Crystal record: NbMoN2Br2 (P-6m2)

This crystal was derived from NbMoN2I2 (P-6m2; itself made from MoSe2 by substitution) by replacing I by Br.

How was it computed?
We optimised the atoms and lattice with plane-wave PBE+D3(BJ) in VASP, keeping the symmetry. We then ran r2SCAN+rVV10 (VASP) on the result.

Computing times, on virtual CPUs of a shared server
Method | k-points | One run
PBE+D3(BJ) (VASP) | 13×13×3 | 1.8 min on 1 CPU
r2SCAN+rVV10 (VASP) | 13×13×3 | 5.4 min on 1 CPU
One run is the wall time to compute the 6-atom cell from scratch, at fixed geometry with those k-points, plus any analysis of its bands, orbitals and charges, which differs between methods.

A machine-learned potential finds that this structure, once disturbed, distorts and gains at least 199 meV per atom. The density of states is a broadened average over interpolated bands, and can be 20% or more from the value at the Fermi level itself. The formation energy's elemental references include the Br2 molecule.

Where are the atoms?
The crystal is hexagonal (P-6m2). Its primitive cell in POSCAR format:
NbMoN2Br2
1.0
3.1433 0 0
-1.5716 2.7222 0
0 0 10.8667
N Nb Mo Br
2 1 1 2
Direct
0.6667 0.3333 0.1006
0.6667 0.3333 0.8994
0.3333 0.6667 0
0.6667 0.3333 0.5
0.3333 0.6667 0.6741
0.3333 0.6667 0.3259

What does the calculation predict?
Method | Formation energy (eV/atom) | Volume per atom (Å³) | Density of states at E_F (states/eV per atom)
PBE+D3(BJ) | −0.059 | 15.50 | 0.88
r2SCAN+rVV10 | n/a | n/a | 0.78

It has no band gap in PBE+D3(BJ), and the states at the Fermi level are mainly Mo d and Nb d.